Triclinic Mg4Hg2Te3S3 from first principles

This crystal was derived from Mg2HgTe3 (Cc) by replacing 50% of the Te by S in an ordered pattern.

The geometry is from HSE06 (our DFT code, 420 eV cutoff). Values from r2SCAN (our DFT code) and the machine-learned potential PET-OMAD-S follow a separate relaxation.

Computing times, on virtual CPUs of a shared Intel Xeon server
Method | k-points | One run
HSE06 (our DFT code) | 2×2×2 | 4 min on 1 CPU
r2SCAN (our DFT code) | 4×4×4 | 3.5 min on 4 CPUs
LAK (VASP) | 4×4×4 | not given
TASK (VASP) | 4×4×4 | not given
DD-RSH-CAM (VASP) | 2×2×2 | not given
PET-OMAD-S | n/a | under 1 s on 1 CPU
One run is the wall time to compute the 12-atom cell from scratch, at fixed geometry with those k-points, plus any analysis of its bands, orbitals and charges, which differs between methods. One run of DD-RSH-CAM (VASP) leaves out the run for its permittivity. Semilocal runs correct the energies, forces and stresses of HSE06 (our DFT code) for a coarse k-mesh, and a single run's time leaves them out.

Spin-orbit coupling is left out of the properties listed below, though the crystal holds Hg and Te. The formation energy's elemental references include the S8 molecule. The HSE06 k-mesh is coarse, which can put its gap about 0.05 eV off.

The crystal is triclinic (P1). Its primitive cell in extended XYZ format, in Å:
12
Lattice="3.7432 -6.4952 0.0145 3.7361 6.4911 0.0025 -2.5041 -0.0052 7.0635" pbc="T T T"
Mg 3.852 -5.187 0.172
Mg 2.661 5.409 3.637
Mg 2.385 -3.036 3.35
Mg 3.849 2.975 0.151
S 2.474 1.037 0.831
S 1.228 -1.139 4.37
S 2.463 -3.259 0.896
Te 1.17 3.24 4.453
Te 6.32 -1.109 0.884
Te 5.034 1.16 4.455
Hg 1.184 -1.115 6.994
Hg 2.439 0.972 3.446

Property | HSE06 | r2SCAN | PET-OMAD-S
Band gap (eV) | 1.92 | 1.49 | n/a
Formation energy (eV/atom) | −0.907 | −0.925 | −0.752
Volume per atom (Å³) | 28.61 | 28.67 | 28.16
Bulk modulus (GPa) | n/a | n/a | 44
Harmonic-mean electron mass (m_e) | n/a | 0.208 | n/a

In HSE06 the gap is direct. LDA in the program VASP disagrees on the band gap, giving 0.93 eV.

At 0 K, HSE06 finds no imaginary vibration at the zone centre. Its HSE06 energy of mixing from Mg2HgTe3 and Mg2HgS3 in the Cc structure is +48 meV/atom.